Relaxed structures: CuMoO4

In CuMoO4, every Cu atom was replaced by Fe or Zn. Each began in the structure of CuMoO4, and the atoms and the lattice relaxed within its symmetry.

CuMoO4 (Cmcm), spin-polarized, relaxed in PBEsol (Quantum ESPRESSO):
{"group": "Cmcm", "cell": {"a": 5.622, "b": 9.096, "c": 5.898}, "sites": [["Cu", "4a", 0, 0, 0], ["Mo", "4c", 0, 0.362, 0.75], ["O", "8f", 0, 0.2503, 0.515], ["O", "8g", 0.2328, 0.0196, 0.25]]}

FeMoO4 (Cmcm), spin-polarized, relaxed in PBEsol (Quantum ESPRESSO):
{"group": "Cmcm", "cell": {"a": 5.783, "b": 8.597, "c": 6.1}, "sites": [["Fe", "4a", 0, 0, 0], ["Mo", "4c", 0, 0.3554, 0.75], ["O", "8f", 0, 0.2306, 0.5228], ["O", "8g", 0.2438, 0.0215, 0.25]]}

ZnMoO4 (Cmcm), relaxed in PBEsol (Quantum ESPRESSO):
{"group": "Cmcm", "cell": {"a": 5.744, "b": 8.56, "c": 6.331}, "sites": [["Mo", "4c", 0, 0.356, 0.75], ["O", "8f", 0, 0.2371, 0.5271], ["O", "8g", 0.2428, 0.0223, 0.25], ["Zn", "4a", 0, 0, 0]]}

FeMoO4 (Cmcm), held on the lattice of CuMoO4, spin-polarized, relaxed in r2SCAN (VASP):
{"group": "Cmcm", "cell": {"a": 5.642, "b": 9.201, "c": 5.901}, "sites": [["Fe", "4a", 0, 0, 0], ["Mo", "4c", 0, 0.3457, 0.75], ["O", "8f", 0, 0.2303, 0.5162], ["O", "8g", 0.2475, 0.0309, 0.25]]}

FeMoO4 (Cmcm), held on the lattice of CuMoO4, spin-polarized, relaxed in PBEsol (Quantum ESPRESSO):
{"group": "Cmcm", "cell": {"a": 5.624, "b": 9.075, "c": 5.904}, "sites": [["Fe", "4a", 0, 0, 0], ["Mo", "4c", 0, 0.346, 0.75], ["O", "8f", 0, 0.2251, 0.5191], ["O", "8g", 0.2466, 0.0284, 0.25]]}
